Relaxed structures: TiGa3

Films of TiGa3 with (100) faces were cut to different thicknesses. Each has the bulk's composition, and bare surfaces. The in-plane lattice was held at the bulk's, and all atoms relaxed.

The (100) surface of TiGa3 (I4/mmm), 3.8 Å film, relaxed in PBE (Quantum ESPRESSO):
8
Lattice="3.7992 0 0 0 8.8067 0 0 0 14.9013" pbc="T T F"
Ga 1.9 0 6.323
Ga 0 2.383 6.552
Ga 0 6.424 6.552
Ti 1.9 4.403 6.774
Ti 0 0 8.127
Ga 1.9 2.021 8.35
Ga 1.9 6.786 8.35
Ga 0 4.403 8.578

The (100) surface of TiGa3 (I4/mmm), 5.7 Å film, relaxed in PBE (Quantum ESPRESSO):
12
Lattice="3.7992 0 0 0 8.8067 0 0 0 16.8026" pbc="T T F"
Ga 0 2.319 6.423
Ga 0 6.488 6.423
Ga 1.9 0 6.502
Ti 1.9 4.403 6.543
Ti 0 0 8.401
Ga 1.9 2.189 8.401
Ga 0 4.403 8.401
Ga 1.9 6.617 8.401
Ga 1.9 0 10.3
Ti 1.9 4.403 10.26
Ga 0 2.319 10.38
Ga 0 6.488 10.38

The (100) surface of TiGa3 (I4/mmm), 7.6 Å film, relaxed in PBE (Quantum ESPRESSO):
16
Lattice="3.7992 0 0 0 8.8067 0 0 0 18.704" pbc="T T F"
Ga 1.9 0 6.364
Ga 0 2.334 6.391
Ga 0 6.473 6.391
Ti 1.9 4.403 6.579
Ga 1.9 2.176 8.338
Ga 1.9 6.631 8.338
Ti 0 0 8.369
Ga 0 4.403 8.451
Ga 1.9 0 10.253
Ti 1.9 4.403 10.335
Ga 0 2.227 10.366
Ga 0 6.579 10.366
Ti 0 0 12.125
Ga 1.9 2.069 12.313
Ga 0 4.403 12.34
Ga 1.9 6.737 12.313

The (100) surface of TiGa3 (I4/mmm), 9.5 Å film, relaxed in PBE (Quantum ESPRESSO):
20
Lattice="3.7992 0 0 0 8.8067 0 0 0 20.6053" pbc="T T F"
Ga 1.9 0 6.375
Ga 0 2.327 6.382
Ga 0 6.48 6.382
Ti 1.9 4.403 6.568
Ga 1.9 2.163 8.313
Ga 1.9 6.644 8.313
Ti 0 0 8.417
Ga 0 4.403 8.419
Ga 1.9 0 10.303
Ga 0 2.194 10.303
Ti 1.9 4.403 10.303
Ga 0 6.613 10.303
Ti 0 0 12.188
Ga 0 4.403 12.186
Ga 1.9 2.163 12.292
Ga 1.9 6.644 12.292
Ti 1.9 4.403 14.037
Ga 1.9 0 14.23
Ga 0 2.327 14.224
Ga 0 6.48 14.224
